Relaxed structures: Mn4ZnO8

Biaxial strain was applied to Mn4ZnO8 in the (001) plane. Positive strain is tensile. Indices refer to the conventional cell of the ordered crystal (C2/m). On the hexagonal axes of the simpler crystal in which Mn and Zn aren't told apart, (001) is of the type {0001}. The atoms and the rest of the lattice relaxed, so that the only stress is the imposed one.

Mn4ZnO8 (C2/m), +0.8% biaxial strain in the (001) plane, spin-polarized, relaxed in PBE (Quantum ESPRESSO):
{"group": "C2/m", "cell": {"a": 10.079, "b": 5.902, "c": 6.033, "beta": 123.81}, "sites": [["Mn", "2a", 0, 0, 0], ["Mn", "2b", 0, 0.5, 0], ["Mn", "4e", 0.25, 0.25, 0], ["O", "4i", 0.2299, 0.5, 0.1895], ["O", "4i", 0.2408, 0, 0.2003], ["O", "8j", 0.0217, 0.2665, 0.7934], ["Zn", "2d", 0, 0.5, 0.5]]}

Mn4ZnO8 (C2/m), +1.6% biaxial strain in the (001) plane, spin-polarized, relaxed in PBE (Quantum ESPRESSO):
{"group": "C2/m", "cell": {"a": 10.159, "b": 5.948, "c": 6.027, "beta": 124.23}, "sites": [["Mn", "2a", 0, 0, 0], ["Mn", "2b", 0, 0.5, 0], ["Mn", "4e", 0.25, 0.25, 0], ["O", "4i", 0.2299, 0.5, 0.1894], ["O", "4i", 0.2411, 0, 0.1997], ["O", "8j", 0.0221, 0.2674, 0.7942], ["Zn", "2d", 0, 0.5, 0.5]]}

Mn4ZnO8 (C2/m), +2.4% biaxial strain in the (001) plane, spin-polarized, relaxed in PBE (Quantum ESPRESSO):
{"group": "C2/m", "cell": {"a": 10.239, "b": 5.995, "c": 6.022, "beta": 124.66}, "sites": [["Mn", "2a", 0, 0, 0], ["Mn", "2b", 0, 0.5, 0], ["Mn", "4e", 0.25, 0.25, 0], ["O", "4i", 0.23, 0.5, 0.1894], ["O", "4i", 0.2417, 0, 0.1991], ["O", "8j", 0.0225, 0.2682, 0.795], ["Zn", "2d", 0, 0.5, 0.5]]}

Mn4ZnO8 (C2/m), +2.4% biaxial strain in the (001) plane, other dimensions held, spin-polarized, relaxed in PBE (Quantum ESPRESSO):
{"group": "C2/m", "cell": {"a": 10.239, "b": 5.995, "c": 6.085, "beta": 124.03}, "sites": [["Mn", "2a", 0, 0, 0], ["Mn", "2b", 0, 0.5, 0], ["Mn", "4e", 0.25, 0.25, 0], ["O", "4i", 0.2286, 0.5, 0.1861], ["O", "4i", 0.2402, 0, 0.196], ["O", "8j", 0.0238, 0.2692, 0.7968], ["Zn", "2d", 0, 0.5, 0.5]]}
